Bi4Nb2Te5Se (P3m1)

Bi4Nb2Te5Se was built from Bi4Sb2Te5Se (P3m1; itself made from BiTe by substitution) by replacing Sb by Nb.

Method
The geometry is from PBE+D3(BJ) (VASP, 450 eV cutoff) under symmetry constraints.

Computing times, on virtual CPUs of a shared server
Method | k-points | One run
PBE+D3(BJ) (VASP) | 9×9×2 | 7.3 min on 2 CPUs
One run is the wall time to compute the 12-atom cell from scratch, at fixed geometry with those k-points, plus any analysis of its bands, orbitals and charges, which differs between methods.

The cell's proportions changed by 42% as it relaxed. A machine-learned potential finds that this structure, once disturbed, distorts and gains at least 72 meV per atom. The density of states is a broadened average over interpolated bands, and can be 20% or more from the value at the Fermi level itself.

Structure
data_Bi4Nb2Te5Se
_symmetry_space_group_name_H-M 'P3m1'
_symmetry_Int_Tables_number 156
_cell_length_a 3.648
_cell_length_b 3.648
_cell_length_c 27.963
_cell_angle_alpha 90
_cell_angle_beta 90
_cell_angle_gamma 120
loop_
_atom_site_label
_atom_site_fract_x
_atom_site_fract_y
_atom_site_fract_z
Se1 0 0 0.6263
Nb1 0 0 0.1269
Nb2 0.6667 0.3333 0.4605
Te1 0.3333 0.6667 0.0614
Te2 0.6667 0.3333 0.9554
Te3 0 0 0.3956
Te4 0.6667 0.3333 0.1939
Te5 0.3333 0.6667 0.7827
Bi1 0.3333 0.6667 0.2914
Bi2 0.6667 0.3333 0.6953
Bi3 0 0 0.8738
Bi4 0.3333 0.6667 0.5368

Properties
Method | Formation energy (eV/atom) | Volume per atom (Å³) | Density of states within 0.4 eV of E_F (states/eV per atom)
PBE+D3(BJ) | −0.093 | 26.86 | 0.61

It has no band gap in PBE+D3(BJ), and the states at the Fermi level are mainly Nb d and Te p.